Relaxed structures: YNbO4

Biaxial strain was applied to YNbO4 in the (001) plane. Positive strain is tensile. Indices refer to the conventional cell of the ordered crystal (P21). The atoms and the rest of the lattice relaxed, so that the only stress is the imposed one.

YNbO4 (P21), relaxed in TPSS (VASP):
{"group": "P2_1", "cell": {"a": 5.222, "b": 5.256, "c": 5.394, "beta": 98.0}, "sites": [["Nb", "2a", 0.2824, 0.4432, 0.4595], ["O", "2a", 0.0454, 0.1866, 0.5657], ["O", "2a", 0.1268, 0.3838, 0.1028], ["O", "2a", 0.4398, 0.7218, 0.71], ["O", "2a", 0.4663, 0.7453, 0.2637], ["Y", "2a", 0.2726, 0.0194, 0.9619]]}

YNbO4 (P21), -1% biaxial strain in the (001) plane, relaxed in r2SCAN (VASP):
{"group": "P2_1", "cell": {"a": 5.142, "b": 5.142, "c": 5.417, "beta": 97.3}, "sites": [["Nb", "2a", 0.2838, 0.4414, 0.4617], ["O", "2a", 0.0409, 0.2017, 0.5728], ["O", "2a", 0.1275, 0.3785, 0.1135], ["O", "2a", 0.437, 0.7205, 0.7044], ["O", "2a", 0.4685, 0.7429, 0.2647], ["Y", "2a", 0.2716, 0.0151, 0.9644]]}

YNbO4 (P21), -1% biaxial strain in the (001) plane, relaxed in PBEsol (VASP):
{"group": "P2_1", "cell": {"a": 5.106, "b": 5.125, "c": 5.374, "beta": 97.49}, "sites": [["Nb", "2a", 0.2833, 0.4425, 0.46], ["O", "2a", 0.043, 0.1904, 0.5658], ["O", "2a", 0.1301, 0.3847, 0.1066], ["O", "2a", 0.4372, 0.7206, 0.7065], ["O", "2a", 0.4672, 0.7449, 0.2662], ["Y", "2a", 0.2727, 0.0169, 0.9634]]}

YNbO4 (P21), -1% biaxial strain in the (001) plane, relaxed in TPSS (VASP):
{"group": "P2_1", "cell": {"a": 5.175, "b": 5.202, "c": 5.437, "beta": 97.55}, "sites": [["Nb", "2a", 0.2833, 0.4436, 0.4592], ["O", "2a", 0.046, 0.1855, 0.567], ["O", "2a", 0.1283, 0.384, 0.1036], ["O", "2a", 0.4372, 0.7222, 0.7089], ["O", "2a", 0.4652, 0.7463, 0.2646], ["Y", "2a", 0.2726, 0.0185, 0.9629]]}

YNbO4 (P21), -2% biaxial strain in the (001) plane, relaxed in r2SCAN (VASP):
{"group": "P2_1", "cell": {"a": 5.09, "b": 5.09, "c": 5.459, "beta": 96.76}, "sites": [["Nb", "2a", 0.2843, 0.4426, 0.461], ["O", "2a", 0.041, 0.1989, 0.5727], ["O", "2a", 0.1299, 0.3798, 0.1129], ["O", "2a", 0.4345, 0.7211, 0.7032], ["O", "2a", 0.4681, 0.7441, 0.2659], ["Y", "2a", 0.2716, 0.0135, 0.9656]]}

YNbO4 (P21), -2% biaxial strain in the (001) plane, relaxed in PBEsol (VASP):
{"group": "P2_1", "cell": {"a": 5.055, "b": 5.074, "c": 5.418, "beta": 96.92}, "sites": [["Nb", "2a", 0.2842, 0.4434, 0.4596], ["O", "2a", 0.0436, 0.188, 0.5661], ["O", "2a", 0.1325, 0.3861, 0.1063], ["O", "2a", 0.4345, 0.721, 0.7054], ["O", "2a", 0.4667, 0.7461, 0.2672], ["Y", "2a", 0.2726, 0.0155, 0.9649]]}

YNbO4 (P21), -2% biaxial strain in the (001) plane, relaxed in TPSS (VASP):
{"group": "P2_1", "cell": {"a": 5.122, "b": 5.15, "c": 5.483, "beta": 97.01}, "sites": [["Nb", "2a", 0.2843, 0.444, 0.459], ["O", "2a", 0.0467, 0.1838, 0.5678], ["O", "2a", 0.1306, 0.385, 0.1039], ["O", "2a", 0.4343, 0.7225, 0.7079], ["O", "2a", 0.4644, 0.7475, 0.2654], ["Y", "2a", 0.2726, 0.0172, 0.9642]]}

YNbO4 (P21), -3% biaxial strain in the (001) plane, relaxed in r2SCAN (VASP) (doubtful):
{"group": "P2_1", "cell": {"a": 5.038, "b": 5.038, "c": 5.502, "beta": 96.09}, "sites": [["Nb", "2a", 0.2851, 0.4439, 0.4605], ["O", "2a", 0.0412, 0.1956, 0.5718], ["O", "2a", 0.1334, 0.3826, 0.1113], ["O", "2a", 0.4319, 0.7216, 0.7021], ["O", "2a", 0.4686, 0.7454, 0.2672], ["Y", "2a", 0.2714, 0.0111, 0.9676]]}

YNbO4 (P21), -3% biaxial strain in the (001) plane, relaxed in PBEsol (VASP):
{"group": "P2_1", "cell": {"a": 5.003, "b": 5.022, "c": 5.464, "beta": 96.31}, "sites": [["Nb", "2a", 0.2853, 0.4443, 0.4592], ["O", "2a", 0.0449, 0.1843, 0.5657], ["O", "2a", 0.136, 0.3886, 0.1053], ["O", "2a", 0.4315, 0.7215, 0.7043], ["O", "2a", 0.4665, 0.7476, 0.2685], ["Y", "2a", 0.2725, 0.0136, 0.9665]]}

YNbO4 (P21), -3% biaxial strain in the (001) plane, relaxed in TPSS (VASP):
{"group": "P2_1", "cell": {"a": 5.07, "b": 5.097, "c": 5.531, "beta": 96.47}, "sites": [["Nb", "2a", 0.2854, 0.4446, 0.4586], ["O", "2a", 0.0484, 0.1804, 0.5679], ["O", "2a", 0.1336, 0.3869, 0.1035], ["O", "2a", 0.431, 0.7229, 0.7067], ["O", "2a", 0.4636, 0.7493, 0.2665], ["Y", "2a", 0.2726, 0.016, 0.9653]]}

YNbO4 (P21), -3% biaxial strain in the (001) plane, other dimensions held, relaxed in r2SCAN (VASP):
{"group": "P2_1", "cell": {"a": 5.038, "b": 5.038, "c": 5.375, "beta": 97.58}, "sites": [["Nb", "2a", 0.2827, 0.4481, 0.4576], ["O", "2a", 0.0498, 0.169, 0.5547], ["O", "2a", 0.1387, 0.3991, 0.0947], ["O", "2a", 0.4341, 0.7216, 0.7075], ["O", "2a", 0.4682, 0.7476, 0.2706], ["Y", "2a", 0.272, 0.0146, 0.9654]]}

YNbO4 (P21), -3% biaxial strain in the (001) plane, other dimensions held, relaxed in PBEsol (VASP):
{"group": "P2_1", "cell": {"a": 5.003, "b": 5.022, "c": 5.33, "beta": 97.76}, "sites": [["Nb", "2a", 0.2825, 0.4488, 0.4566], ["O", "2a", 0.0524, 0.1606, 0.55], ["O", "2a", 0.1404, 0.4035, 0.09], ["O", "2a", 0.434, 0.7219, 0.709], ["O", "2a", 0.4674, 0.749, 0.271], ["Y", "2a", 0.2726, 0.0162, 0.9651]]}

YNbO4 (P21), -3% biaxial strain in the (001) plane, other dimensions held, relaxed in TPSS (VASP):
{"group": "P2_1", "cell": {"a": 5.07, "b": 5.097, "c": 5.397, "beta": 97.74}, "sites": [["Nb", "2a", 0.2828, 0.449, 0.4563], ["O", "2a", 0.0558, 0.1577, 0.5522], ["O", "2a", 0.1381, 0.4017, 0.0881], ["O", "2a", 0.4337, 0.7232, 0.7113], ["O", "2a", 0.4646, 0.7504, 0.2687], ["Y", "2a", 0.2726, 0.0181, 0.9645]]}
